Computed properties of FeSi4O4 (Cmmm)

This crystal was derived from RuC4O4 (Ibam) by replacing Ru by Fe, then replacing C by Si.

How was it computed?
We optimised the atoms and lattice with plane-wave r2SCAN+rVV10 in VASP, keeping the symmetry. For comparison we relaxed it with rev-vdW-DF2 (VASP).

Computing times, on virtual CPUs of a shared Intel Xeon server
Method | k-points | One run
r2SCAN+rVV10 (VASP) | 5×5×5 | not given
rev-vdW-DF2 (VASP) | 5×5×5 | not given
v2-sregTM (VASP) | 5×5×5 | not given
HSE06 (VASP) | 3×3×3 | not given
PBEsol+DMFT (w2dynamics) | 12×6×6 | 6.5 min on 8 CPUs
One run is the wall time to compute the 18-atom cell from scratch, at fixed geometry with those k-points, plus any analysis of its bands, orbitals and charges, which differs between methods. DMFT's k-points and times are for primitive cells, which can have fewer atoms, and one run covers its bands and all the iterations of its loop.

An atom moved by 1.4 Å as the cell relaxed, so its bonds may not be those that it was built with. The cell's proportions changed by 30% as it relaxed. A machine-learned potential finds that this structure, once disturbed, distorts and gains at least 323 meV per atom. r2SCAN+rVV10 tends to overstate a metal's moments. The density of states is a broadened average over interpolated bands, and can be 20% or more from the value at the Fermi level itself. Bulk FeSi4O4 was computed with parallel spins. At its relaxed geometry under rev-vdW-DF2, one antiparallel start ends about 55 meV per magnetic atom higher, and no other order was tried. That test may not hold for r2SCAN+rVV10, which finds much larger moments.

What does the calculation predict?
Property | Method and value
Formation energy (eV/atom) | r2SCAN+rVV10 gives −1.134, rev-vdW-DF2 gives −1.148
Spin moment per atom (μB) | r2SCAN+rVV10 gives 0.28, rev-vdW-DF2 gives 0.23
Volume per atom (Å³) | r2SCAN+rVV10 gives 11.65, rev-vdW-DF2 gives 11.77
Density of states within 0.4 eV of E_F (states/eV per atom) | r2SCAN+rVV10 gives 0.17, rev-vdW-DF2 gives 0.28

It has no band gap in r2SCAN+rVV10, and the states at the Fermi level are mainly Fe d and Si p. Dynamical mean-field theory (PBEsol+DMFT in w2dynamics; U = 7.2 eV and J = 0.82 eV on Fe d; a static U of 8 eV on O p) describes the paramagnet at 600 K. Such results depend on U and J, and some true Mott insulators stay metals. The paramagnet is a bad metal, in which d electrons of Fe scatter too strongly to form quasiparticles, so it has no mass enhancement. It has unscreened d moments of up to 2.5 μB.

Where are the atoms?
The crystal is orthorhombic (Cmmm). Its 18-atom cell in POSCAR format:
FeSi4O4
1.0
0 0 5.5051
6.9503 0 0
-3.4751 5.4785 2.7526
Si O Fe
8 8 2
Direct
0.27 0.23 0.46
0.73 0.77 0.54
0.23 0.77 0.54
0.77 0.23 0.46
0.5 0.3098 0
0.5 0.6902 0
0 0.3098 0
0 0.6902 0
0.1022 0.3978 0.7955
0.8978 0.6022 0.2045
0.3978 0.6022 0.2045
0.6022 0.3978 0.7955
0.25 0.5 0.5
0.75 0.5 0.5
0.25 0 0.5
0.75 0 0.5
0.5 0 0
0 0 0